Computed properties of LiBaGaF6 (P-31c)

The starting structure is that of LiCaAlF6 (P-31c), with Al replaced by Ga and Ca replaced by Ba.

How was it computed?
VASP relaxed the cell in PBE, with PBE PAW potentials (Li_sv, F, Ga_d, Ba_sv), a 520 eV cutoff, Gaussian smearing of 0.02 eV. That geometry also served for the hybrid HSE06@PBE (GPAW). A copy was also relaxed with the machine-learned potential SevenNet-0+D3(BJ).

Computing times, on virtual CPUs of a shared server
Method | k-points | One run
PBE (VASP) | 5×5×2 | not given
HSE06@PBE (GPAW) | 3×3×1 | 70 s on 4 CPUs
SevenNet-0+D3(BJ) | n/a | under 1 s on 1 CPU
One run is the wall time to compute the 18-atom cell from scratch, at fixed geometry with those k-points, plus any analysis of its bands, orbitals and charges, which differs between methods.

Where are the atoms?
The crystal is trigonal, P-31c (No. 163), with a = 5.326 Å, c = 11.181 Å. Its sites are Li 2c (1/3, 2/3, 1/4); F 12i (0.3907, 0.0190, 0.1507); Ga 2d (2/3, 1/3, 1/4); Ba 2b (0, 0, 0). Ba has 6 F at 2.64 Å; Li has 6 F at 2.07 Å; Ga has 6 F at 1.93 Å.

What does the calculation predict?
Band gap (eV): PBE gives 6.16, HSE06@PBE gives 8.35
Formation energy (eV/atom): PBE gives −3.160, SevenNet-0+D3(BJ) gives −3.185
Volume per atom (Å³): PBE gives 15.26, SevenNet-0+D3(BJ) gives 14.92
Bulk modulus (GPa): SevenNet-0+D3(BJ) gives 49
Harmonic-mean electron mass (m_e): PBE gives 0.598

In PBE the gap is nearly direct; the valence edge is mainly F p.

What is known of its stability?
At 0 K, SevenNet-0+D3(BJ) finds it unstable, with imaginary vibration in a supercell of 72 atoms (down to 26i cm⁻¹).